Crystal record: BaGd2PtO5 (P4/mbm)

The starting structure is Materials Project mp-19750.

VASP relaxed the atoms and the lattice in PBE+U, with PBE PAW potentials (O, Ba_sv_GW, Gd, Pt), a 520 eV cutoff, Gaussian smearing of 0.05 eV, U = 6 eV on Gd f and 4×4×4 k-points along the computed cell's own vectors. The spins are collinear and spin–orbit coupling is left out, so no moment has an orbital part. An atom's moment is the part within a sphere round it, so the atoms' moments needn't add up to the cell's. In a test, a search of spin orders like the one below ended with antiparallel spins for three in four known antiferromagnets, and with parallel ones for seven in eight ferromagnets.

Computing times, on virtual CPUs of a shared server
Method | k-points | Work | Runs | Total CPU time
PBE+U (VASP) | 4×4×4 | 1 cell of 18 atoms, relaxed | 4 | 5 h
A total includes any relaxation, mostly from another method's geometry, and further runs for band edges, spin states, other properties or references, whose cells and meshes can differ.

The PBE+U formation energy is against the pure elements, each relaxed by the same method. It includes the fitted corrections of Wang et al. (2021) that the Materials Project uses: −0.687 eV for each O. In a test on known compounds, such values lay typically 0.05 eV per atom from measured enthalpies, and over 0.18 in one case of ten. It doesn't show whether the crystal is stable against other compounds.

Property | Method and value
Net spin moment of the 18-atom cell | PBE+U gives 28.00 μB
Formation energy | PBE+U gives −3.020 eV/atom
Volume | PBE+U gives 14.78 Å³ per atom

In PBE+U the state given has parallel spins, and a gap at the computed k-points. Its spins started with sizes of 7 μB on Gd. The crystal was first relaxed from a start with parallel spins, and two other patterns of signs were then tried at that geometry. The first state is the one given. The nearest other had antiparallel spins that cancel, and lay within 1 meV per atom of Gd of it, above or below. So small a difference leaves the true order open. The relaxation kept the symmetry of the atoms and their starting spins. Any distortions of under 0.02 Å were then averaged out.

The crystal is tetragonal, P4/mbm (No. 127), with a = 6.683 Å, c = 5.956 Å. These and the sites are of the conventional cell, and the computed one has 18 atoms.

Element | Site | Position | Spin moment in PBE+U (μB)
O | 2b | 0, 0, 1/2 | −0.03
O | 8k | 0.3605, 0.1395, 0.2578 | −0.02
Ba | 2a | 0, 0, 0 | 0.00
Gd | 4h | 0.1750, 0.3250, 1/2 | 6.84
Pt | 2d | 0, 1/2, 0 | −0.01

The measured lattice constant a is 6.633 Å (Schiffler and Müller-Buschbaum, 1987), while PBE+U gives 6.683 Å. The measured lattice constant c is 5.8897 Å (Schiffler and Müller-Buschbaum, 1987), while PBE+U gives 5.956 Å.